Computed properties of Cu2InAlSe4 (Aem2)

Cu2InAlSe4 was modelled from Cu2InAlSe4 (I-42m) by rearranging the Cu and In atoms into a pattern of space group Aem2.

VASP relaxed the cell in r2SCAN, with PBE PAW potentials (Al, Cu, Se, In_d), a 500 eV cutoff, Gaussian smearing of 0.02 eV. That geometry also served for the hybrid HSE06 (VASP). A copy was also relaxed with PBEsol (VASP).

Computing times, on virtual CPUs of a shared AMD EPYC server
Method | k-points | One run
r2SCAN (VASP) | 4×4×3 | 6.8 min on 8 CPUs
PBEsol (VASP) | 4×4×3 | 4.9 min on 2 CPUs
r2SCAN0 (VASP) | 2×2×2 | 9.6 min on 6 CPUs
HSE06 (VASP) | 2×2×2 | 7.9 min on 6 CPUs
One run is the wall time to compute the 16-atom cell from scratch, at fixed geometry with those k-points, plus any analysis of its bands, orbitals and charges, which differs between methods.

Optical values are for the mean permittivity over polarisations, from direct transitions, broadened by 0.1 eV or more, and lack excitons, local fields and phonons. They have a k-mesh of their own (6×6×4), which can leave them a few per cent off.

Band gap (eV): r2SCAN gives 0.00, HSE06 gives 0.70, PBEsol gives 0.00
Formation energy (eV/atom): r2SCAN gives −0.621, PBEsol gives −0.472
Volume per atom (Å³): r2SCAN gives 23.14, PBEsol gives 22.76
Reflectance at 589 nm (%): r2SCAN gives 25.5, PBEsol gives 27.0
Refractive index at 589 nm: r2SCAN gives 2.74, PBEsol gives 2.86

It has no band gap in r2SCAN. r2SCAN0 typically makes a semiconductor's gap 0.7 eV too wide. The hybrid r2SCAN0 in the program VASP disagrees on the band gap, giving 1.57 eV.

At 0 K, the machine-learned potential PET-OMat-S finds no imaginary vibration at the zone centre. In r2SCAN another ordering, of space group C2, lies 35 meV/atom lower.

data_Cu2InAlSe4
_symmetry_space_group_name_H-M 'Aem2'
_symmetry_Int_Tables_number 39
_cell_length_a 8.073
_cell_length_b 8.094
_cell_length_c 11.331
_cell_angle_alpha 90
_cell_angle_beta 90
_cell_angle_gamma 90
loop_
_atom_site_label
_atom_site_fract_x
_atom_site_fract_y
_atom_site_fract_z
Al1 0.2689 0.25 0.2487
Cu1 0.5 0 0.009
In1 0 0 0.4907
Se1 0.2697 0.002 0.3683
Se2 0.4975 0.25 0.1217
Se3 0.0002 0.25 0.1419
Cu2 0.731 0.25 0.2514